Relaxed structures: BaCdAsF

In BaCdAsF, every As atom was replaced by P or Sb. Each began in the structure of BaCdAsF, and the atoms and the lattice relaxed within its symmetry.

BaCdAsF (P4/nmm), relaxed in RPBE (GPAW):
{"group": "P4/nmm", "origin": 2, "cell": {"a": 4.517, "c": 9.922}, "sites": [["As", "2c", 0.25, 0.25, 0.327], ["Ba", "2c", 0.25, 0.25, 0.8451], ["Cd", "2b", 0.25, 0.75, 0.5], ["F", "2a", 0.25, 0.75, 0]]}

BaCdPF (P4/nmm), relaxed in LDA (VASP):
{"group": "P4/nmm", "origin": 2, "cell": {"a": 4.253, "c": 9.213}, "sites": [["Ba", "2c", 0.25, 0.25, 0.8407], ["Cd", "2b", 0.25, 0.75, 0.5], ["F", "2a", 0.25, 0.75, 0], ["P", "2c", 0.25, 0.25, 0.3259]]}

BaCdPF (P4/nmm), relaxed in RPBE (GPAW):
{"group": "P4/nmm", "origin": 2, "cell": {"a": 4.431, "c": 9.826}, "sites": [["Ba", "2c", 0.25, 0.25, 0.8401], ["Cd", "2b", 0.25, 0.75, 0.5], ["F", "2a", 0.25, 0.75, 0], ["P", "2c", 0.25, 0.25, 0.3342]]}

BaCdSbF (P4/nmm), relaxed in LDA (VASP):
{"group": "P4/nmm", "origin": 2, "cell": {"a": 4.519, "c": 9.394}, "sites": [["Ba", "2c", 0.25, 0.25, 0.8595], ["Cd", "2b", 0.25, 0.75, 0.5], ["F", "2a", 0.25, 0.75, 0], ["Sb", "2c", 0.25, 0.25, 0.3088]]}

BaCdSbF (P4/nmm), relaxed in RPBE (GPAW):
{"group": "P4/nmm", "origin": 2, "cell": {"a": 4.694, "c": 10.222}, "sites": [["Ba", "2c", 0.25, 0.25, 0.8574], ["Cd", "2b", 0.25, 0.75, 0.5], ["F", "2a", 0.25, 0.75, 0], ["Sb", "2c", 0.25, 0.25, 0.319]]}

BaCdSbF (P4/nmm), relaxed in PBEsol (SIESTA):
{"group": "P4/nmm", "origin": 2, "cell": {"a": 4.567, "c": 9.573}, "sites": [["Ba", "2c", 0.25, 0.25, 0.8578], ["Cd", "2b", 0.25, 0.75, 0.5], ["F", "2a", 0.25, 0.75, 0], ["Sb", "2c", 0.25, 0.25, 0.3094]]}

BaCdSbF (P4/nmm), held on the lattice of BaCdAsF, relaxed in LDA (VASP):
{"group": "P4/nmm", "origin": 2, "cell": {"a": 4.333, "c": 9.246}, "sites": [["Ba", "2c", 0.25, 0.25, 0.8535], ["Cd", "2b", 0.25, 0.75, 0.5], ["F", "2a", 0.25, 0.75, 0], ["Sb", "2c", 0.25, 0.25, 0.3038]]}

BaCdSbF (P4/nmm), held on the lattice of BaCdAsF, relaxed in RPBE (GPAW):
{"group": "P4/nmm", "origin": 2, "cell": {"a": 4.517, "c": 9.924}, "sites": [["Ba", "2c", 0.25, 0.25, 0.853], ["Cd", "2b", 0.25, 0.75, 0.5], ["F", "2a", 0.25, 0.75, 0], ["Sb", "2c", 0.25, 0.25, 0.3129]]}

BaCdSbF (P4/nmm), held on the lattice of BaCdAsF, relaxed in PBEsol (SIESTA):
{"group": "P4/nmm", "origin": 2, "cell": {"a": 4.387, "c": 9.412}, "sites": [["Ba", "2c", 0.25, 0.25, 0.8528], ["Cd", "2b", 0.25, 0.75, 0.5], ["F", "2a", 0.25, 0.75, 0], ["Sb", "2c", 0.25, 0.25, 0.3045]]}
